Tetragonal PdGaAl from first principles

The starting structure is a calculated one from the Alexandria database (agm001836343).

The geometry is from r2SCAN (our DFT code, 500 eV cutoff) under symmetry constraints. Single-point runs followed with the hybrid HSE06 (our DFT code). Values from PBEsol (our DFT code) and the machine-learned potential SevenNet-l3i5 follow a separate relaxation.

Computing times, on virtual CPUs of a shared AMD EPYC server
Method | k-points | One run
r2SCAN (our DFT code) | 12×12×12 | 40 s on 1 CPU
r2SCAN (VASP) | 12×12×12 | not given
PBEsol (our DFT code) | 12×12×12 | 28 s on 1 CPU
r2SCAN+D3(BJ)-ATM (our DFT code) | 12×12×12 | 19 s on 1 CPU
OFR2 (VASP) | 12×12×12 | not given
HISS (our DFT code) | 11×11×11 | 40 s on 4 CPUs
HSE06 (our DFT code) | 11×11×11 | 40 s on 4 CPUs
SevenNet-l3i5 | n/a | under 1 s on 1 CPU
One run is the wall time to compute the 3-atom cell from scratch, at fixed geometry with those k-points, plus any analysis of its bands, orbitals and charges, which differs between methods.

The Fermi velocity is from interpolated bands, which at times puts it 10 to 20% too low. HSE06 tends to make a metal's bands too wide and its moments too large, so a GGA is often nearer to measurement. The density of states is a broadened average over interpolated bands, and can be 20% or more from the value at the Fermi level itself.

data_PdGaAl
_symmetry_space_group_name_H-M 'I4mm'
_symmetry_Int_Tables_number 107
_cell_length_a 3.347
_cell_length_b 3.347
_cell_length_c 8.024
_cell_angle_alpha 90
_cell_angle_beta 90
_cell_angle_gamma 90
loop_
_atom_site_label
_atom_site_fract_x
_atom_site_fract_y
_atom_site_fract_z
Al1 0 0 0.3414
Ga1 0 0 0.667
Pd1 0 0 0.0004

Property | Method and value
Formation energy (eV/atom) | r2SCAN gives −0.509, PBEsol gives −0.545, SevenNet-l3i5 gives −0.534
Volume per atom (Å³) | r2SCAN gives 14.98, PBEsol gives 14.85, SevenNet-l3i5 gives 15.52
Bulk modulus (GPa) | PBEsol gives 132, SevenNet-l3i5 gives 129
Density of states at E_F (states/eV per atom) | r2SCAN gives 0.22, HSE06 gives 0.19, PBEsol gives 0.23
Shear modulus (GPa) | PBEsol gives 38, SevenNet-l3i5 gives 13
Highest phonon at Γ (cm⁻¹) | PBEsol gives 320, SevenNet-l3i5 gives 296
Mean Fermi velocity (10⁵ m/s) | r2SCAN gives 10.6, HSE06 gives 12.6, PBEsol gives 10.2

It has no band gap in r2SCAN. It has none in HISS or HSE06 either.

At 0 K, PBEsol finds no imaginary vibration at the zone centre, though SevenNet-l3i5 finds it unstable, with imaginary vibration in a supercell of 24 atoms (down to 75i cm⁻¹).